Relaxed structures: TlCl

Biaxial strain was applied to TlCl in the (110) plane. Positive strain is tensile. The atoms and the rest of the lattice relaxed, so that the only stress is the imposed one.

TlCl (Fm-3m), relaxed in GAM (VASP):
{"group": "Fm-3m", "cell": {"a": 6.613}, "sites": [["Cl", "4b", 0, 0, 0.5], ["Tl", "4a", 0, 0, 0]]}

TlCl (Fm-3m), relaxed in AM05 (ABINIT):
{"group": "Fm-3m", "cell": {"a": 6.436}, "sites": [["Cl", "4b", 0, 0, 0.5], ["Tl", "4a", 0, 0, 0]]}

TlCl (Fm-3m), relaxed in MS2 (GPAW):
{"group": "Fm-3m", "cell": {"a": 6.4}, "sites": [["Cl", "4b", 0, 0, 0.5], ["Tl", "4a", 0, 0, 0]]}

TlCl (Fm-3m), -2% biaxial strain in the (110) plane, relaxed in PBEsol (VASP):
{"group": "Immm", "cell": {"a": 4.386, "b": 4.575, "c": 6.203}, "sites": [["Cl", "2c", 0, 0, 0.5], ["Tl", "2a", 0, 0, 0]]}

TlCl (Fm-3m), -2% biaxial strain in the (110) plane, relaxed in GAM (VASP):
{"group": "Immm", "cell": {"a": 4.583, "b": 4.774, "c": 6.481}, "sites": [["Cl", "2c", 0, 0, 0.5], ["Tl", "2a", 0, 0, 0]]}

TlCl (Fm-3m), -2% biaxial strain in the (110) plane, relaxed in AM05 (ABINIT):
{"group": "Immm", "cell": {"a": 4.46, "b": 4.64, "c": 6.308}, "sites": [["Cl", "2c", 0, 0, 0.5], ["Tl", "2a", 0, 0, 0]]}

TlCl (Fm-3m), -2% biaxial strain in the (110) plane, relaxed in HSE06 (VASP):
{"group": "Immm", "cell": {"a": 4.512, "b": 4.703, "c": 6.381}, "sites": [["Cl", "2c", 0, 0, 0.5], ["Tl", "2a", 0, 0, 0]]}

TlCl (Fm-3m), -1% biaxial strain in the (110) plane, relaxed in PBEsol (VASP):
{"group": "Immm", "cell": {"a": 4.431, "b": 4.525, "c": 6.267}, "sites": [["Cl", "2c", 0, 0, 0.5], ["Tl", "2a", 0, 0, 0]]}

TlCl (Fm-3m), -1% biaxial strain in the (110) plane, relaxed in GAM (VASP):
{"group": "Immm", "cell": {"a": 4.629, "b": 4.724, "c": 6.547}, "sites": [["Cl", "2c", 0, 0, 0.5], ["Tl", "2a", 0, 0, 0]]}

TlCl (Fm-3m), -1% biaxial strain in the (110) plane, relaxed in AM05 (ABINIT):
{"group": "Immm", "cell": {"a": 4.506, "b": 4.594, "c": 6.372}, "sites": [["Cl", "2c", 0, 0, 0.5], ["Tl", "2a", 0, 0, 0]]}

TlCl (Fm-3m), -1% biaxial strain in the (110) plane, relaxed in HSE06 (VASP):
{"group": "Immm", "cell": {"a": 4.558, "b": 4.654, "c": 6.446}, "sites": [["Cl", "2c", 0, 0, 0.5], ["Tl", "2a", 0, 0, 0]]}

TlCl (Fm-3m), +1% biaxial strain in the (110) plane, relaxed in PBEsol (VASP):
{"group": "Immm", "cell": {"a": 4.427, "b": 4.521, "c": 6.393}, "sites": [["Cl", "2c", 0, 0, 0.5], ["Tl", "2a", 0, 0, 0]]}

TlCl (Fm-3m), +1% biaxial strain in the (110) plane, relaxed in GAM (VASP):
{"group": "Immm", "cell": {"a": 4.628, "b": 4.723, "c": 6.679}, "sites": [["Cl", "2c", 0, 0, 0.5], ["Tl", "2a", 0, 0, 0]]}

TlCl (Fm-3m), +1% biaxial strain in the (110) plane, relaxed in AM05 (ABINIT):
{"group": "Immm", "cell": {"a": 4.504, "b": 4.597, "c": 6.501}, "sites": [["Cl", "2c", 0, 0, 0.5], ["Tl", "2a", 0, 0, 0]]}

TlCl (Fm-3m), +1% biaxial strain in the (110) plane, relaxed in HSE06 (VASP):
{"group": "Immm", "cell": {"a": 4.557, "b": 4.65, "c": 6.576}, "sites": [["Cl", "2c", 0, 0, 0.5], ["Tl", "2a", 0, 0, 0]]}

TlCl (Fm-3m), +2% biaxial strain in the (110) plane, relaxed in PBEsol (VASP):
{"group": "Immm", "cell": {"a": 4.38, "b": 4.565, "c": 6.456}, "sites": [["Cl", "2c", 0, 0, 0.5], ["Tl", "2a", 0, 0, 0]]}

TlCl (Fm-3m), +2% biaxial strain in the (110) plane, relaxed in GAM (VASP):
{"group": "Immm", "cell": {"a": 4.582, "b": 4.77, "c": 6.745}, "sites": [["Cl", "2c", 0, 0, 0.5], ["Tl", "2a", 0, 0, 0]]}

TlCl (Fm-3m), +2% biaxial strain in the (110) plane, relaxed in AM05 (ABINIT):
{"group": "Immm", "cell": {"a": 4.461, "b": 4.642, "c": 6.565}, "sites": [["Cl", "2c", 0, 0, 0.5], ["Tl", "2a", 0, 0, 0]]}

TlCl (Fm-3m), +2% biaxial strain in the (110) plane, relaxed in MS2 (GPAW):
{"group": "Immm", "cell": {"a": 4.426, "b": 4.616, "c": 6.528}, "sites": [["Cl", "2c", 0, 0, 0.5], ["Tl", "2a", 0, 0, 0]]}

TlCl (Fm-3m), +2% biaxial strain in the (110) plane, relaxed in HSE06 (VASP):
{"group": "Immm", "cell": {"a": 4.515, "b": 4.696, "c": 6.641}, "sites": [["Cl", "2c", 0, 0, 0.5], ["Tl", "2a", 0, 0, 0]]}

TlCl (Fm-3m), +2% biaxial strain in the (110) plane, other dimensions held, relaxed in PBEsol (VASP):
{"group": "Immm", "cell": {"a": 4.476, "b": 4.565, "c": 6.456}, "sites": [["Cl", "2c", 0, 0, 0.5], ["Tl", "2a", 0, 0, 0]]}

TlCl (Fm-3m), +2% biaxial strain in the (110) plane, other dimensions held, relaxed in GAM (VASP):
{"group": "Immm", "cell": {"a": 4.676, "b": 4.77, "c": 6.745}, "sites": [["Cl", "2c", 0, 0, 0.5], ["Tl", "2a", 0, 0, 0]]}

TlCl (Fm-3m), +2% biaxial strain in the (110) plane, other dimensions held, relaxed in AM05 (ABINIT):
{"group": "Immm", "cell": {"a": 4.551, "b": 4.642, "c": 6.565}, "sites": [["Cl", "2c", 0, 0, 0.5], ["Tl", "2a", 0, 0, 0]]}

TlCl (Fm-3m), +2% biaxial strain in the (110) plane, other dimensions held, relaxed in HSE06 (VASP):
{"group": "Immm", "cell": {"a": 4.604, "b": 4.696, "c": 6.641}, "sites": [["Cl", "2c", 0, 0, 0.5], ["Tl", "2a", 0, 0, 0]]}
